Monoclinic Cd2Hg2ZnSe4S from first principles

This crystal was modelled from Cd2Hg2ZnS5 (Cm; itself made from CdS by substitution) by replacing 80% of the S by Se in an ordered pattern.

How was it computed?
VASP relaxed the cell in HSE06, with PBE PAW potentials (S, Zn, Se, Cd, Hg), a 450 eV cutoff, Gaussian smearing of 0.02 eV, 25% exact exchange screened at 0.2 1/Å, and energies, forces and stresses corrected to twice the k-points along each axis by r2SCAN's change. A copy was also relaxed with r2SCAN (VASP).

Computing times, on virtual CPUs of a shared Intel Xeon server
Method | k-points | One run
HSE06 (VASP) | 3×3×3 | 7 min on 16 CPUs
r2SCAN (VASP) | 6×6×6 | 4.7 min on 16 CPUs
TM (VASP) | 6×6×6 | 6.5 min on 8 CPUs
One run is the wall time to compute the 10-atom cell from scratch, at fixed geometry with those k-points, plus any analysis of its bands, orbitals and charges, which differs between methods. Semilocal runs correct the energies, forces and stresses of HSE06 (VASP) for a coarse k-mesh, and a single run's time leaves them out.

Spin-orbit coupling is left out of the properties listed below, though the crystal holds Hg. The formation energy's elemental references include the S8 molecule. The HSE06 k-mesh is coarse, which can put its gap about 0.1 eV off.

What does the calculation predict?
Property | Method and value
Band gap (eV) | HSE06 gives 0.92, r2SCAN gives 0.39
Formation energy (eV/atom) | HSE06 gives −0.580, r2SCAN gives −0.556
Volume per atom (Å³) | HSE06 gives 27.17, r2SCAN gives 27.06

In HSE06 the valence edge is mainly Se p. PBEsol in the program VASP disagrees on the band gap, giving 0.00 eV. Local-orbital PBEsol+D3 in the program SIESTA disagrees on the band gap, giving 0.05 eV.

What is known of its stability?
At 0 K, the machine-learned potential MACE-MPA-0 finds no imaginary vibration in a supercell of 80 atoms. Its HSE06 energy of mixing from Cd2Hg2ZnS5 and Cd2Hg2ZnSe5 in the Cm structure is +5 meV/atom.

Where are the atoms?
data_Cd2Hg2ZnSe4S
_symmetry_space_group_name_H-M 'Cm'
_symmetry_Int_Tables_number 8
_cell_length_a 14.119
_cell_length_b 4.234
_cell_length_c 10.44
_cell_angle_alpha 90
_cell_angle_beta 119.44
_cell_angle_gamma 90
loop_
_atom_site_label
_atom_site_fract_x
_atom_site_fract_y
_atom_site_fract_z
Se1 0.8043 0 0.4487
Se2 0.3849 0 0.843
Se3 0.0046 0 0.2592
S1 0.6137 0 0.6703
Se4 0.1904 0 0.0255
Zn1 0.1939 0 0.7908
Cd1 0.9926 0 0.9979
Cd2 0.6065 0 0.4204
Hg1 0.7956 0 0.1877
Hg2 0.4134 0 0.6065